Relaxed structures: BaV3O8

In BaV3O8, one V atom in 12 (site 2 of 3) was replaced by Ru or Pt. All runs used one cell of 48 atoms, in which the atoms and the lattice relaxed.

Ru substituting for V (site 2 of 3) in BaV3O8 (P21/m), 1 in 12, spin-polarized, relaxed in r2SCAN:
48
Lattice="-7.3993 5.4477 0.0698 -7.3993 -5.4477 0.0698 4.9127 0 7.8629" pbc="T T T"
O -6.6 -1.362 0.448
O -10.605 -1.362 0.546
O -6.119 4.086 0.583
V -8.363 -3.838 1.155
V -8.363 1.114 1.155
O -1.599 0.064 1.337
O -8.998 2.66 1.407
V -4.836 -4.052 1.49
O -6.6 -3.962 1.468
O -6.6 1.238 1.468
V -4.836 1.328 1.49
V -2.819 -1.362 2.013
O -9.023 -2.767 2.287
O -9.023 0.044 2.287
O -4.227 -2.693 2.4
O -4.227 -0.031 2.4
V -10.446 -1.362 2.489
O -4.416 2.663 2.502
O -11.816 0.061 2.571
Ba -6.755 4.086 3.201
Ba -6.693 -1.362 3.269
O -2.058 -1.362 3.464
O -10.21 -1.362 4.14
O -7.231 1.324 4.139
O 0.168 1.4 4.069
Ba -3.081 -4.019 4.769
Ba -3.081 1.295 4.769
O 1.886 0.032 5.548
O -5.514 2.692 5.617
O -5.658 -2.678 5.738
O -5.658 -0.046 5.738
V -6.908 1.283 5.746
V 0.491 1.441 5.676
O -3.133 -1.362 5.77
O -0.791 -2.766 6.079
O -0.791 0.042 6.079
O -0.965 2.675 6.1
O -8.364 0.049 6.17
V -5.102 4.086 6.547
V -1.588 -1.362 6.671
Ru -4.819 -1.362 6.824
O -3.36 4.086 6.756
V -1.574 4.086 6.868
O -3.789 -3.227 7.494
O -3.789 0.503 7.494
O 1.465 -1.362 7.888
O -6.665 1.312 7.937
O 0.734 1.412 7.867

Ru substituting for V (site 2 of 3) in BaV3O8 (P21/m), 1 in 12, spin-polarized, relaxed in PBEsol:
48
Lattice="-7.3751 5.4022 0.062 -7.3751 -5.4022 0.062 4.9045 0 7.809" pbc="T T T"
O -6.542 -1.351 0.432
O -10.504 -1.351 0.605
O -6.083 4.052 0.577
V -8.347 -3.795 1.144
V -8.347 1.094 1.144
O -1.62 0.054 1.322
O -8.995 2.647 1.384
V -4.823 -4.008 1.475
O -6.588 -3.914 1.45
O -6.588 1.213 1.45
V -4.823 1.307 1.475
V -2.788 -1.351 2.017
O -8.997 -2.743 2.302
O -8.997 0.042 2.302
O -4.186 -2.662 2.398
O -4.186 -0.04 2.398
V -10.43 -1.351 2.453
O -4.401 2.644 2.494
O -11.776 0.057 2.556
Ba -6.675 -1.351 3.181
Ba -6.708 4.052 3.172
O -2.016 -1.351 3.466
O 0.182 1.412 4.002
O -10.196 -1.351 4.145
O -7.193 1.289 4.064
Ba -3.032 -4.025 4.69
Ba -3.032 1.324 4.69
O 1.879 0.047 5.491
V 0.508 1.445 5.617
O -5.496 2.654 5.553
O -5.691 -2.651 5.731
O -3.115 -1.351 5.719
O -5.691 -0.05 5.731
V -6.867 1.256 5.679
O -0.763 -2.753 5.994
O -0.763 0.052 5.994
O -0.964 2.641 6.042
O -8.339 0.06 6.104
V -5.087 4.052 6.488
V -1.568 -1.351 6.597
O -3.356 4.052 6.744
Ru -4.769 -1.351 6.776
V -1.575 4.052 6.811
O -3.787 -3.146 7.435
O -3.787 0.445 7.435
O 1.445 -1.351 7.826
O 0.727 1.397 7.79
O -6.648 1.304 7.852
